Relaxed structures: Co3Au3In2

In Co3Au3In2, every In atom was replaced by Ag or Sn. Each began in the structure of Co3Au3In2, and the atoms and the lattice relaxed within its symmetry.

Co3Au3In2 (Pm), spin-polarized, relaxed in r2SCAN:
{"group": "Pm", "cell": {"a": 4.98, "b": 4.493, "c": 11.596, "beta": 91.47}, "sites": [["Au", "1a", 0.1565, 0, 0.1139], ["Au", "1a", 0.1568, 0, 0.614], ["Au", "1a", 0.69, 0, 0.2477], ["Au", "1a", 0.6904, 0, 0.7477], ["Au", "1b", 0.8609, 0.5, 0.3864], ["Au", "1b", 0.8616, 0.5, 0.8864], ["Co", "1a", 0.1781, 0, 0.3777], ["Co", "1a", 0.1784, 0, 0.8776], ["Co", "1b", 0.3293, 0.5, 0.4986], ["Co", "1b", 0.3298, 0.5, 0.9987], ["Co", "1b", 0.8069, 0.5, 0.1257], ["Co", "1b", 0.8079, 0.5, 0.6258], ["In", "1a", 0.6485, 0, 0.9981], ["In", "1a", 0.6485, 0, 0.4982], ["In", "1b", 0.3278, 0.5, 0.2517], ["In", "1b", 0.3285, 0.5, 0.7517]]}

Co3Au3Ag2 (Pm), spin-polarized, relaxed in r2SCAN:
{"group": "Pm", "cell": {"a": 4.704, "b": 4.574, "c": 5.79, "beta": 90.13}, "sites": [["Ag", "1a", 0.673, 0, 0.0011], ["Ag", "1b", 0.3194, 0.5, 0.5024], ["Au", "1a", 0.1771, 0, 0.7639], ["Au", "1a", 0.6895, 0, 0.4978], ["Au", "1b", 0.8297, 0.5, 0.2331], ["Co", "1a", 0.1884, 0, 0.2426], ["Co", "1b", 0.3084, 0.5, 0.0012], ["Co", "1b", 0.8144, 0.5, 0.7577]]}

Co3Au3Ag2 (Pm), held on the lattice of Co3Au3In2, spin-polarized, relaxed in PBEsol:
{"group": "Pm", "cell": {"a": 4.856, "b": 4.493, "c": 11.22, "beta": 91.76}, "sites": [["Ag", "1a", 0.6481, 0, 0.4976], ["Ag", "1a", 0.6481, 0, 0.9976], ["Ag", "1b", 0.335, 0.5, 0.7534], ["Ag", "1b", 0.3353, 0.5, 0.2534], ["Au", "1a", 0.1593, 0, 0.6215], ["Au", "1a", 0.1594, 0, 0.1215], ["Au", "1a", 0.6804, 0, 0.7469], ["Au", "1a", 0.6805, 0, 0.247], ["Au", "1b", 0.8486, 0.5, 0.8795], ["Au", "1b", 0.8489, 0.5, 0.3795], ["Co", "1a", 0.1685, 0, 0.8838], ["Co", "1a", 0.1687, 0, 0.3838], ["Co", "1b", 0.313, 0.5, 0.0016], ["Co", "1b", 0.3134, 0.5, 0.5016], ["Co", "1b", 0.8462, 0.5, 0.6157], ["Co", "1b", 0.8467, 0.5, 0.1156]]}

Co3Au3Ag2 (Pm), held on the lattice of Co3Au3In2, spin-polarized, relaxed in r2SCAN:
{"group": "Pm", "cell": {"a": 4.982, "b": 4.493, "c": 11.594, "beta": 91.45}, "sites": [["Ag", "1a", 0.6535, 0, 0.9986], ["Ag", "1a", 0.6536, 0, 0.4986], ["Ag", "1b", 0.3317, 0.5, 0.7532], ["Ag", "1b", 0.3318, 0.5, 0.2532], ["Au", "1a", 0.1658, 0, 0.1179], ["Au", "1a", 0.1658, 0, 0.6179], ["Au", "1a", 0.6896, 0, 0.7475], ["Au", "1a", 0.6896, 0, 0.2475], ["Au", "1b", 0.8484, 0.5, 0.8821], ["Au", "1b", 0.8486, 0.5, 0.3821], ["Co", "1a", 0.1797, 0, 0.8817], ["Co", "1a", 0.1798, 0, 0.3817], ["Co", "1b", 0.309, 0.5, 0.0007], ["Co", "1b", 0.3092, 0.5, 0.5007], ["Co", "1b", 0.8218, 0.5, 0.6184], ["Co", "1b", 0.822, 0.5, 0.1184]]}
